Relaxed structures: Cd3MgSe4

One point defect at a time was put into Cd3MgSe4: Se vacancy (next to 6 Cd); Cd vacancy (site 1 of 2); Mg interstitial. The perfect cell has 32 atoms. Its lattice was held, and the atoms relaxed.

A neutral Se vacancy (next to 6 Cd) in Cd3MgSe4 (R-3m), 32-atom cell, relaxed in r2SCAN:
{"group": "R3m", "cell": {"a": 7.971, "c": 39.076}, "sites": [["Cd", "3a", 0, 0, 0.0001], ["Cd", "3a", 0, 0, 0.2488], ["Cd", "3a", 0, 0, 0.7509], ["Cd", "9b", 0.0015, 0.5007, 0.7513], ["Cd", "9b", 0.0092, 0.5046, 0.0013], ["Cd", "9b", 0.1718, 0.3436, 0.5811], ["Mg", "3a", 0, 0, 0.4996], ["Mg", "9b", 0.0013, 0.5006, 0.4995], ["Se", "3a", 0, 0, 0.1282], ["Se", "3a", 0, 0, 0.3771], ["Se", "3a", 0, 0, 0.8711], ["Se", "9b", 0.0002, 0.5001, 0.6241], ["Se", "9b", 0.0028, 0.5014, 0.3745], ["Se", "9b", 0.1668, 0.3336, 0.4608], ["Se", "9b", 0.1689, 0.3379, 0.2073]]}

A neutral Se vacancy (next to 6 Cd) in Cd3MgSe4 (R-3m), 32-atom cell, relaxed in PBEsol:
{"group": "R3m", "cell": {"a": 7.903, "c": 38.717}, "sites": [["Cd", "3a", 0, 0, 0.2491], ["Cd", "3a", 0, 0, 0.7512], ["Cd", "3a", 0, 0, 0.9998], ["Cd", "9b", 0.0126, 0.5063, 0.7523], ["Cd", "9b", 0.1676, 0.3353, 0.582], ["Cd", "9b", 0.1722, 0.3444, 0.3318], ["Mg", "3a", 0, 0, 0.5006], ["Mg", "9b", 0.1669, 0.3338, 0.8338], ["Se", "3a", 0, 0, 0.129], ["Se", "3a", 0, 0, 0.6226], ["Se", "3a", 0, 0, 0.8722], ["Se", "9b", 0.0004, 0.5002, 0.8729], ["Se", "9b", 0.0052, 0.5026, 0.1256], ["Se", "9b", 0.1667, 0.3334, 0.7091], ["Se", "9b", 0.1683, 0.3367, 0.959]]}

A neutral Cd vacancy (site 1 of 2) in Cd3MgSe4 (R-3m), 32-atom cell, relaxed in r2SCAN:
{"group": "R3m", "cell": {"a": 7.971, "c": 39.076}, "sites": [["Cd", "3a", 0, 0, 0.0021], ["Cd", "3a", 0, 0, 0.2482], ["Cd", "9b", 0.0008, 0.5004, 0.2482], ["Cd", "9b", 0.1676, 0.3353, 0.0857], ["Cd", "9b", 0.1688, 0.3376, 0.3348], ["Mg", "3a", 0, 0, 0.4974], ["Mg", "9b", 0.0075, 0.5037, 0.4978], ["Se", "3a", 0, 0, 0.1282], ["Se", "3a", 0, 0, 0.3748], ["Se", "3a", 0, 0, 0.625], ["Se", "3a", 0, 0, 0.8724], ["Se", "9b", 0.0014, 0.5007, 0.8733], ["Se", "9b", 0.0063, 0.5032, 0.1277], ["Se", "9b", 0.1668, 0.3336, 0.9575], ["Se", "9b", 0.1699, 0.3397, 0.7086]]}

A neutral Cd vacancy (site 1 of 2) in Cd3MgSe4 (R-3m), 32-atom cell, relaxed in PBEsol:
{"group": "R3m", "cell": {"a": 7.903, "c": 38.717}, "sites": [["Cd", "3a", 0, 0, 0.7516], ["Cd", "3a", 0, 0, 0.9978], ["Cd", "9b", 0.001, 0.5005, 0.2478], ["Cd", "9b", 0.0042, 0.5021, 0.9985], ["Cd", "9b", 0.1669, 0.3338, 0.085], ["Mg", "3a", 0, 0, 0.503], ["Mg", "9b", 0.1703, 0.3407, 0.8354], ["Se", "3a", 0, 0, 0.1277], ["Se", "3a", 0, 0, 0.374], ["Se", "3a", 0, 0, 0.6262], ["Se", "3a", 0, 0, 0.8714], ["Se", "9b", 0.0073, 0.5036, 0.6245], ["Se", "9b", 0.1668, 0.3337, 0.4596], ["Se", "9b", 0.1671, 0.3342, 0.7093], ["Se", "9b", 0.1695, 0.3391, 0.2065]]}

A neutral Mg interstitial in Cd3MgSe4 (R-3m), 32-atom cell, relaxed in r2SCAN:
{"group": "R3m", "cell": {"a": 7.971, "c": 39.076}, "sites": [["Cd", "3a", 0, 0, 0.2529], ["Cd", "3a", 0, 0, 0.5015], ["Cd", "3a", 0, 0, 0.7384], ["Cd", "9b", 0.1669, 0.3338, 0.081], ["Cd", "9b", 0.1677, 0.3354, 0.5861], ["Cd", "9b", 0.1886, 0.3772, 0.8372], ["Mg", "3a", 0, 0, 0.8108], ["Mg", "3a", 0, 0, 0.998], ["Mg", "9b", 0.0018, 0.5009, 0.9994], ["Se", "3a", 0, 0, 0.1223], ["Se", "3a", 0, 0, 0.3719], ["Se", "3a", 0, 0, 0.6282], ["Se", "3a", 0, 0, 0.8761], ["Se", "9b", 0.01, 0.505, 0.1235], ["Se", "9b", 0.1667, 0.3335, 0.9609], ["Se", "9b", 0.1697, 0.3393, 0.2115], ["Se", "9b", 0.1703, 0.3406, 0.7045]]}

A neutral Mg interstitial in Cd3MgSe4 (R-3m), 32-atom cell, relaxed in PBEsol:
{"group": "R3m", "cell": {"a": 7.903, "c": 38.717}, "sites": [["Cd", "3a", 0, 0, 0.2613], ["Cd", "3a", 0, 0, 0.4983], ["Cd", "3a", 0, 0, 0.7475], ["Cd", "9b", 0.0007, 0.5003, 0.2524], ["Cd", "9b", 0.0026, 0.5013, 0.7472], ["Cd", "9b", 0.0443, 0.5222, 0.4963], ["Mg", "3a", 0, 0, 0.0024], ["Mg", "3a", 0, 0, 0.1891], ["Mg", "9b", 0.1673, 0.3347, 0.3338], ["Se", "3a", 0, 0, 0.1233], ["Se", "3a", 0, 0, 0.3722], ["Se", "3a", 0, 0, 0.6278], ["Se", "3a", 0, 0, 0.878], ["Se", "9b", 0.0011, 0.5006, 0.3727], ["Se", "9b", 0.0069, 0.5035, 0.1218], ["Se", "9b", 0.0083, 0.5041, 0.6286], ["Se", "9b", 0.1732, 0.3463, 0.2098]]}
